Relaxed structures: TiWN2

In TiWN2, every Ti atom was replaced by V or Zr. Each began in the structure of TiWN2, and the atoms and the lattice relaxed within its symmetry.

VWN2 (R-3m), unstable to distortion according to a learned potential, relaxed in PBE (VASP) (doubtful):
{"group": "R-3m", "cell": {"a": 2.95, "c": 15.223}, "sites": [["N", "6c", 0, 0, 0.2553], ["V", "3a", 0, 0, 0], ["W", "3b", 0, 0, 0.5]]}

VWN2 (R-3m), held on the lattice of TiWN2, spin-polarized, relaxed in PBE (VASP):
{"group": "R-3m", "cell": {"a": 3.007, "c": 15.189}, "sites": [["N", "6c", 0, 0, 0.2546], ["V", "3a", 0, 0, 0], ["W", "3b", 0, 0, 0.5]]}
